Relaxed structures: PbSnSTe

Films of PbSnSTe with (11-20) faces were cut to different thicknesses. Each has the bulk's composition, and bare surfaces. The in-plane lattice was held at the bulk's, and all atoms relaxed.

PbSnSTe (R3m), relaxed in PBE (VASP):
{"group": "R3m", "cell": {"a": 4.388, "c": 21.603}, "sites": [["Pb", "3a", 0, 0, 0.5118], ["S", "3a", 0, 0, 0.2493], ["Sn", "3a", 0, 0, 0.994], ["Te", "3a", 0, 0, 0.745]]}

The (11-20) surface of PbSnSTe (R3m), 4.4 Å film, relaxed in PBE (VASP):
8
Lattice="7.6244 0.0048 0 -2.5279 7.1644 0 0 0 15.195" pbc="T T F"
Te 1.301 1.732 6.482
Pb 1.344 7.09 6.57
Sn 6.151 3.751 6.651
S 3.944 5.35 7.073
S 5.208 1.768 8.122
Sn 7.415 0.169 8.544
Pb 2.608 3.507 8.625
Te 0.037 5.314 8.713
